Tetragonal Rb2NaLaF6 from first principles

The starting structure is a calculated one, made by putting other elements into a structure from the Materials Project or the Crystallography Open Database and relaxing it with the learned potential PET-OMat.

Method
VASP relaxed the cell in PBEsol, with PBE PAW potentials (F, Na_pv, Rb_sv, La), a 520 eV cutoff, Gaussian smearing of 0.02 eV, at least 30 steps in each loop of a response to a field. That geometry also served for the hybrid HSE06 (VASP). A copy was also relaxed with the machine-learned potential PET-MAD-S 1.6.

Computing times, on virtual CPUs of a shared Intel Xeon server
Method | k-points | One run
PBEsol (VASP) | 6×6×6 | not given
r2SCAN (GPAW) | 6×6×6 | 57 min on 8 CPUs
TASK (VASP) | 6×6×6 | not given
DD-PBE0 (VASP) | 3×3×3 | not given
HSE06 (VASP) | 3×3×3 | not given
PET-MAD-S 1.6 | n/a | under 1 s on 1 CPU
One run is the wall time to compute the 10-atom cell from scratch, at fixed geometry with those k-points, plus any analysis of its bands, orbitals and charges, which differs between methods. One run of DD-PBE0 (VASP) leaves out the run for its permittivity. Semilocal runs correct the energies, forces and stresses of HSE06 (VASP) for a coarse k-mesh, and a single run's time leaves them out.

The HSE06 k-mesh is coarse, which can put its gap about 0.05 eV off.

Structure
data_Rb2NaLaF6
_symmetry_space_group_name_H-M 'I4/m'
_symmetry_Int_Tables_number 87
_cell_length_a 6.336
_cell_length_b 6.336
_cell_length_c 9.227
_cell_angle_alpha 90
_cell_angle_beta 90
_cell_angle_gamma 90
loop_
_atom_site_label
_atom_site_fract_x
_atom_site_fract_y
_atom_site_fract_z
F1 0 0 0.2505
F2 0.1896 0.3117 0
Na1 0 0 0
Rb1 0 0.5 0.25
La1 0 0 0.5

Rb has 8 F at 2.86 to 3.17 Å; Na has 6 F at 2.31 Å; La has 6 F at 2.30 Å.

Properties
Property | PBEsol | HSE06 | PET-MAD-S 1.6
Band gap (eV) | 6.31 | 8.44 | n/a
Formation energy (eV/atom) | −3.281 | n/a | −3.539
Volume per atom (Å³) | 18.52 | n/a | 18.59
Harmonic-mean electron mass (m_e) | 0.514 | 0.515 | n/a

In PBEsol the gap is indirect; the valence edge is mainly F p; the conduction edge is mainly Rb s and F s. The hybrid DD-PBE0 in the program VASP disagrees on the band gap, giving 11.56 eV.

Stability
At 0 K, PBEsol finds a vibration that is very soft or unstable.